Relaxed structures: Rb2SnBr3Cl3

One point defect at a time was put into Rb2SnBr3Cl3: Sn vacancy; Cl interstitial. The perfect cell has 36 atoms. Its lattice was held, and the atoms relaxed.

Rb2SnBr3Cl3 (Fmm2), relaxed in r2SCAN:
{"group": "Fmm2", "cell": {"a": 10.418, "b": 10.529, "c": 10.536}, "sites": [["Br", "4a", 0, 0, 0.2459], ["Br", "8c", 0, 0.2479, 0.9989], ["Cl", "4a", 0, 0, 0.7647], ["Cl", "8d", 0.2359, 0, 0.9977], ["Rb", "8b", 0.25, 0.25, 0.2491], ["Sn", "4a", 0, 0, 0.9978]]}

A neutral Sn vacancy in Rb2SnBr3Cl3 (Fmm2), 36-atom cell, relaxed in r2SCAN:
{"group": "Imm2", "cell": {"a": 10.529, "b": 20.835, "c": 10.536}, "sites": [["Br", "2a", 0, 0, 0.9461], ["Br", "2b", 0, 0.5, 0.757], ["Br", "4c", 0.2425, 0, 0.9562], ["Br", "4c", 0.2482, 0.5, 0.0101], ["Br", "4d", 0, 0.2393, 0.256], ["Br", "8e", 0.2481, 0.2542, 0.4993], ["Cl", "2a", 0, 0, 0.2617], ["Cl", "2b", 0, 0.5, 0.2396], ["Cl", "4d", 0, 0.115, 0.9458], ["Cl", "4d", 0, 0.1366, 0.5305], ["Cl", "4d", 0, 0.2683, 0.7345], ["Cl", "4d", 0, 0.3713, 0.475], ["Cl", "4d", 0, 0.382, 0.0062], ["Rb", "8e", 0.2275, 0.1121, 0.2487], ["Rb", "8e", 0.2367, 0.3667, 0.2387], ["Sn", "2b", 0, 0.5, 0.0078], ["Sn", "4d", 0, 0.2543, 0.5053]]}

A neutral Sn vacancy in Rb2SnBr3Cl3 (Fmm2), 36-atom cell, relaxed in PBE:
{"group": "Imm2", "cell": {"a": 10.76, "b": 21.408, "c": 10.781}, "sites": [["Br", "2a", 0, 0, 0.7619], ["Br", "2b", 0, 0.5, 0.9412], ["Br", "4c", 0.239, 0.5, 0.9483], ["Br", "4c", 0.2456, 0, 0.0104], ["Br", "4d", 0, 0.2646, 0.2614], ["Br", "8e", 0.2452, 0.2446, 0.5014], ["Cl", "2a", 0, 0, 0.2381], ["Cl", "2b", 0, 0.5, 0.2598], ["Cl", "4d", 0, 0.1161, 0.0092], ["Cl", "4d", 0, 0.1302, 0.4648], ["Cl", "4d", 0, 0.2251, 0.7311], ["Cl", "4d", 0, 0.3596, 0.541], ["Cl", "4d", 0, 0.3874, 0.9399], ["Rb", "8e", 0.2236, 0.3902, 0.251], ["Rb", "8e", 0.2351, 0.1348, 0.2379], ["Sn", "2a", 0, 0, 0.0098], ["Sn", "4d", 0, 0.2443, 0.5068]]}

A neutral Cl interstitial in Rb2SnBr3Cl3 (Fmm2), 36-atom cell, spin-polarized, relaxed in r2SCAN:
{"group": "Imm2", "cell": {"a": 10.529, "b": 20.835, "c": 10.536}, "sites": [["Br", "2a", 0, 0, 0.7566], ["Br", "2b", 0, 0.5, 0.7475], ["Br", "4c", 0.2481, 0, 0.0076], ["Br", "4c", 0.2488, 0, 0.4903], ["Br", "4d", 0, 0.2554, 0.2619], ["Br", "8e", 0.2485, 0.2442, 0.5065], ["Cl", "2a", 0, 0, 0.2358], ["Cl", "2b", 0, 0.5, 0.2087], ["Cl", "2b", 0, 0.5, 0.4725], ["Cl", "4d", 0, 0.1177, 0.007], ["Cl", "4d", 0, 0.1249, 0.483], ["Cl", "4d", 0, 0.2265, 0.7415], ["Cl", "4d", 0, 0.3563, 0.5396], ["Cl", "4d", 0, 0.3803, 0.9867], ["Rb", "8e", 0.2438, 0.3775, 0.2457], ["Rb", "8e", 0.2487, 0.1286, 0.2553], ["Sn", "2a", 0, 0, 0.0042], ["Sn", "2b", 0, 0.5, 0.9842], ["Sn", "4d", 0, 0.2411, 0.5101]]}

A neutral Cl interstitial in Rb2SnBr3Cl3 (Fmm2), 36-atom cell, spin-polarized, relaxed in PBE:
{"group": "Imm2", "cell": {"a": 10.76, "b": 21.408, "c": 10.781}, "sites": [["Br", "2a", 0, 0, 0.7583], ["Br", "2b", 0, 0.5, 0.7514], ["Br", "4c", 0.2484, 0, 0.0037], ["Br", "4c", 0.2488, 0.5, 0.992], ["Br", "4d", 0, 0.2621, 0.2673], ["Br", "8e", 0.2457, 0.2435, 0.5075], ["Cl", "2a", 0, 0, 0.2318], ["Cl", "2b", 0, 0.5, 0.2104], ["Cl", "2b", 0, 0.5, 0.477], ["Cl", "4d", 0, 0.1156, 0.0073], ["Cl", "4d", 0, 0.1276, 0.4695], ["Cl", "4d", 0, 0.2191, 0.7361], ["Cl", "4d", 0, 0.3538, 0.5541], ["Cl", "4d", 0, 0.3823, 0.989], ["Rb", "8e", 0.244, 0.3788, 0.2405], ["Rb", "8e", 0.2485, 0.1283, 0.2563], ["Sn", "2a", 0, 0, 0.0033], ["Sn", "2b", 0, 0.5, 0.9869], ["Sn", "4d", 0, 0.2414, 0.5104]]}
